Relaxed structures: Ti2PtCuAl2

A uniaxial stress strained Ti2PtCuAl2 along [1-100]. Positive strain is tensile. The atoms and the rest of the lattice relaxed, so that the only stress is the imposed one.

Ti2PtCuAl2 (P-6m2), relaxed in PBEsol:
{"group": "P-6m2", "cell": {"a": 4.339, "c": 5.412}, "sites": [["Al", "1d", "1/3", "2/3", 0.5], ["Al", "1e", "2/3", "1/3", 0], ["Cu", "1f", "2/3", "1/3", 0.5], ["Pt", "1c", "1/3", "2/3", 0], ["Ti", "2g", 0, 0, 0.2506]]}

Ti2PtCuAl2 (P-6m2), relaxed in r2SCAN+SOC:
{"group": "P-6m2", "cell": {"a": 4.34, "c": 5.49}, "sites": [["Al", "1d", "1/3", "2/3", 0.5], ["Al", "1e", "2/3", "1/3", 0], ["Cu", "1f", "2/3", "1/3", 0.5], ["Pt", "1c", "1/3", "2/3", 0], ["Ti", "2g", 0, 0, 0.2508]]}

Ti2PtCuAl2 (P-6m2), relaxed in HSE06:
{"group": "P-6m2", "cell": {"a": 4.355, "c": 5.464}, "sites": [["Al", "1d", "1/3", "2/3", 0.5], ["Al", "1e", "2/3", "1/3", 0], ["Cu", "1f", "2/3", "1/3", 0.5], ["Pt", "1c", "1/3", "2/3", 0], ["Ti", "2g", 0, 0, 0.2511]]}

Ti2PtCuAl2 (P-6m2), -0.8% uniaxial strain along [1-100], relaxed in r2SCAN:
{"group": "Amm2", "cell": {"a": 5.5, "b": 4.356, "c": 7.467}, "sites": [["Al", "2a", 0, 0, 0.6664], ["Al", "2b", 0.5, 0, 0.3338], ["Cu", "2b", 0.5, 0, 0.6676], ["Pt", "2a", 0, 0, 0.3324], ["Ti", "4c", 0.251, 0, 0.9999]]}

Ti2PtCuAl2 (P-6m2), -0.8% uniaxial strain along [1-100], relaxed in PBEsol:
{"group": "Amm2", "cell": {"a": 5.426, "b": 4.351, "c": 7.455}, "sites": [["Al", "2a", 0, 0, 0.6665], ["Al", "2b", 0.5, 0, 0.3338], ["Cu", "2b", 0.5, 0, 0.6675], ["Pt", "2a", 0, 0, 0.3325], ["Ti", "4c", 0.2506, 0, 0.9999]]}

Ti2PtCuAl2 (P-6m2), -0.8% uniaxial strain along [1-100], relaxed in HSE06:
{"group": "Amm2", "cell": {"a": 5.479, "b": 4.366, "c": 7.483}, "sites": [["Al", "2a", 0, 0, 0.6662], ["Al", "2b", 0.5, 0, 0.334], ["Cu", "2b", 0.5, 0, 0.6676], ["Pt", "2a", 0, 0, 0.3322], ["Ti", "4c", 0.2512, 0, 0]]}

Ti2PtCuAl2 (P-6m2), -1.6% uniaxial strain along [1-100], relaxed in r2SCAN:
{"group": "Amm2", "cell": {"a": 5.521, "b": 4.365, "c": 7.407}, "sites": [["Al", "2a", 0, 0, 0.6662], ["Al", "2b", 0.5, 0, 0.3342], ["Cu", "2b", 0.5, 0, 0.6685], ["Pt", "2a", 0, 0, 0.3314], ["Ti", "4c", 0.251, 0, 0.9998]]}

Ti2PtCuAl2 (P-6m2), -1.6% uniaxial strain along [1-100], relaxed in PBEsol:
{"group": "Amm2", "cell": {"a": 5.442, "b": 4.361, "c": 7.395}, "sites": [["Al", "2a", 0, 0, 0.6664], ["Al", "2b", 0.5, 0, 0.3341], ["Cu", "2b", 0.5, 0, 0.6683], ["Pt", "2a", 0, 0, 0.3316], ["Ti", "4c", 0.2507, 0, 0.9998]]}

Ti2PtCuAl2 (P-6m2), -1.6% uniaxial strain along [1-100], relaxed in HSE06:
{"group": "Amm2", "cell": {"a": 5.495, "b": 4.375, "c": 7.423}, "sites": [["Al", "2a", 0, 0, 0.6658], ["Al", "2b", 0.5, 0, 0.3347], ["Cu", "2b", 0.5, 0, 0.6686], ["Pt", "2a", 0, 0, 0.3311], ["Ti", "4c", 0.2514, 0, 0.9999]]}

Ti2PtCuAl2 (P-6m2), -2.4% uniaxial strain along [1-100], relaxed in r2SCAN:
{"group": "Amm2", "cell": {"a": 5.545, "b": 4.373, "c": 7.347}, "sites": [["Al", "2a", 0, 0, 0.666], ["Al", "2b", 0.5, 0, 0.3346], ["Cu", "2b", 0.5, 0, 0.6694], ["Pt", "2a", 0, 0, 0.3305], ["Ti", "4c", 0.2512, 0, 0.9998]]}

Ti2PtCuAl2 (P-6m2), -2.4% uniaxial strain along [1-100], relaxed in PBEsol:
{"group": "Amm2", "cell": {"a": 5.46, "b": 4.371, "c": 7.335}, "sites": [["Al", "2a", 0, 0, 0.6663], ["Al", "2b", 0.5, 0, 0.3344], ["Cu", "2b", 0.5, 0, 0.6692], ["Pt", "2a", 0, 0, 0.3308], ["Ti", "4c", 0.2508, 0, 0.9997]]}

Ti2PtCuAl2 (P-6m2), -2.4% uniaxial strain along [1-100], relaxed in r2SCAN+SOC:
{"group": "Amm2", "cell": {"a": 5.551, "b": 4.368, "c": 7.337}, "sites": [["Al", "2a", 0, 0, 0.6659], ["Al", "2b", 0.5, 0, 0.3347], ["Cu", "2b", 0.5, 0, 0.6695], ["Pt", "2a", 0, 0, 0.3303], ["Ti", "4c", 0.2511, 0, 0.9998]]}

Ti2PtCuAl2 (P-6m2), -2.4% uniaxial strain along [1-100], relaxed in HSE06:
{"group": "Amm2", "cell": {"a": 5.514, "b": 4.384, "c": 7.363}, "sites": [["Al", "2a", 0, 0, 0.6654], ["Al", "2b", 0.5, 0, 0.3352], ["Cu", "2b", 0.5, 0, 0.6696], ["Pt", "2a", 0, 0, 0.33], ["Ti", "4c", 0.2515, 0, 0.9999]]}

Ti2PtCuAl2 (P-6m2), -2.4% uniaxial strain along [1-100], other dimensions held, relaxed in r2SCAN:
{"group": "Amm2", "cell": {"a": 5.482, "b": 4.346, "c": 7.347}, "sites": [["Al", "2a", 0, 0, 0.6662], ["Al", "2b", 0.5, 0, 0.3343], ["Cu", "2b", 0.5, 0, 0.6687], ["Pt", "2a", 0, 0, 0.3312], ["Ti", "4c", 0.2512, 0, 0.9998]]}

Ti2PtCuAl2 (P-6m2), -2.4% uniaxial strain along [1-100], other dimensions held, relaxed in PBEsol:
{"group": "Amm2", "cell": {"a": 5.412, "b": 4.339, "c": 7.335}, "sites": [["Al", "2a", 0, 0, 0.6665], ["Al", "2b", 0.5, 0, 0.3342], ["Cu", "2b", 0.5, 0, 0.6685], ["Pt", "2a", 0, 0, 0.3315], ["Ti", "4c", 0.251, 0, 0.9997]]}

Ti2PtCuAl2 (P-6m2), -2.4% uniaxial strain along [1-100], other dimensions held, relaxed in HSE06:
{"group": "Amm2", "cell": {"a": 5.465, "b": 4.355, "c": 7.363}, "sites": [["Al", "2a", 0, 0, 0.6657], ["Al", "2b", 0.5, 0, 0.3348], ["Cu", "2b", 0.5, 0, 0.6689], ["Pt", "2a", 0, 0, 0.3309], ["Ti", "4c", 0.2514, 0, 0.9999]]}
